Relaxed structures: GaAlAs2

Films of GaAlAs2 with (11-20) faces were cut to different thicknesses. Each has the bulk's composition, and bare surfaces. Indices refer to the conventional cell of the ordered crystal (R3m). On the cubic axes of the simpler crystal in which Al and Ga aren't told apart, (11-20) is of the type {110}. The in-plane lattice was held at the bulk's, and all atoms relaxed.

GaAlAs2 (R3m), relaxed in PBE (GPAW):
{"group": "R3m", "cell": {"a": 4.068, "c": 19.916}, "sites": [["Al", "3a", 0, 0, 0.5003], ["As", "3a", 0, 0, 0.3756], ["As", "3a", 0, 0, 0.8743], ["Ga", "3a", 0, 0, 0.9998]]}

The (11-20) surface of GaAlAs2 (R3m), 4.1 Å film, relaxed in PBE (GPAW):
8
Lattice="7.042 -0.0001 0 -2.35 6.6427 0 0 0 15.0301" pbc="T T F"
As 5.678 0.953 6.251
As 0.996 4.289 6.259
Ga -0.999 3.195 7.235
Al 1.361 6.509 7.265
Al 2.536 3.188 7.766
Ga -2.174 6.516 7.795
As 2.171 0.968 8.771
As 4.503 4.274 8.779

The (11-20) surface of GaAlAs2 (R3m), 6.1 Å film, relaxed in PBE (GPAW):
12
Lattice="7.042 -0.0001 0 -2.35 6.6427 0 0 0 17.0602" pbc="T T F"
As 5.884 0.807 6.253
As 1.199 4.147 6.273
Ga -0.999 3.193 6.874
Al 1.355 6.515 6.91
Ga 6.819 0.146 8.53
As 2.182 0.969 8.53
Al 2.117 3.491 8.53
As 4.505 4.263 8.53
Al 1.355 6.515 10.15
Ga -0.999 3.193 10.186
As 5.884 0.807 10.807
As 1.199 4.147 10.787

The (11-20) surface of GaAlAs2 (R3m), 8.1 Å film, relaxed in PBE (GPAW):
16
Lattice="7.042 -0.0001 0 -2.35 6.6427 0 0 0 19.0902" pbc="T T F"
As 5.886 0.807 6.233
As 1.195 4.148 6.248
Ga -0.951 3.157 6.975
Al 1.415 6.475 7.017
Ga 6.917 0.085 8.401
Al 2.203 3.423 8.4
As 2.239 0.928 8.59
As 4.561 4.225 8.585
As 5.736 0.904 10.506
As 1.064 4.249 10.5
Al 3.378 0.102 10.69
Ga 5.742 3.406 10.689
Al 2.59 3.154 12.073
Ga -2.126 6.479 12.116
As 2.37 0.827 12.842
As 4.711 4.129 12.857
